Relaxed structures: FeTeSe

Films of FeTeSe with (100) faces were cut to different thicknesses. Each has the bulk's composition, and bare surfaces. Indices refer to the conventional cell of the ordered crystal (Pmn21). The in-plane lattice was held at the bulk's, and all atoms relaxed.

The (100) surface of FeTeSe (Pmn21), 3.7 Å film, relaxed in PBEsol (VASP) (doubtful):
6
Lattice="4.9439 0 0 0 5.9386 0 0 0 14.8511" pbc="T T F"
Se 2.096 1.798 6.148
Te 0.307 4.11 6.357
Fe 1.501 0.031 7.384
Fe 3.443 3.001 7.467
Te 4.637 1.14 8.494
Se 2.848 4.767 8.704

The (100) surface of FeTeSe (Pmn21), 5.6 Å film, relaxed in PBEsol (VASP) (doubtful):
9
Lattice="4.9439 0 0 0 5.9386 0 0 0 16.7023" pbc="T T F"
Te 0.222 3.883 6.458
Se 2.236 2.061 6.592
Fe 1.354 0.021 7.001
Te 4.624 0.883 8.351
Fe 3.62 2.987 8.351
Se 2.745 4.985 8.351
Fe 1.354 0.021 9.701
Se 2.236 2.061 10.111
Te 0.222 3.883 10.245

The (100) surface of FeTeSe (Pmn21), 7.4 Å film, relaxed in PBEsol (VASP) (doubtful):
12
Lattice="4.9439 0 0 0 5.9386 0 0 0 18.5534" pbc="T T F"
Te 0.178 3.871 6.384
Se 2.275 2.058 6.548
Fe 1.358 0.01 6.829
Fe 3.612 2.986 8.301
Te 4.77 0.829 8.422
Se 2.611 5.093 8.44
Se 2.333 2.123 10.113
Te 0.174 3.798 10.132
Fe 1.332 0.017 10.252
Fe 3.586 2.979 11.724
Se 2.669 5.027 12.005
Te 4.766 0.902 12.17

The (100) surface of FeTeSe (Pmn21), 9.3 Å film, relaxed in PBEsol (VASP) (doubtful):
15
Lattice="4.9439 0 0 0 5.9386 0 0 0 20.4045" pbc="T T F"
Te 0.176 3.864 6.391
Se 2.283 2.068 6.561
Fe 1.366 0.01 6.829
Fe 3.616 2.99 8.342
Te 4.765 0.838 8.394
Se 2.614 5.074 8.431
Fe 1.329 0.007 10.202
Se 2.34 2.165 10.202
Te 0.138 3.77 10.202
Te 4.765 0.838 12.01
Se 2.614 5.074 11.973
Fe 3.616 2.99 12.062
Fe 1.366 0.01 13.575
Se 2.283 2.068 13.843
Te 0.176 3.864 14.014
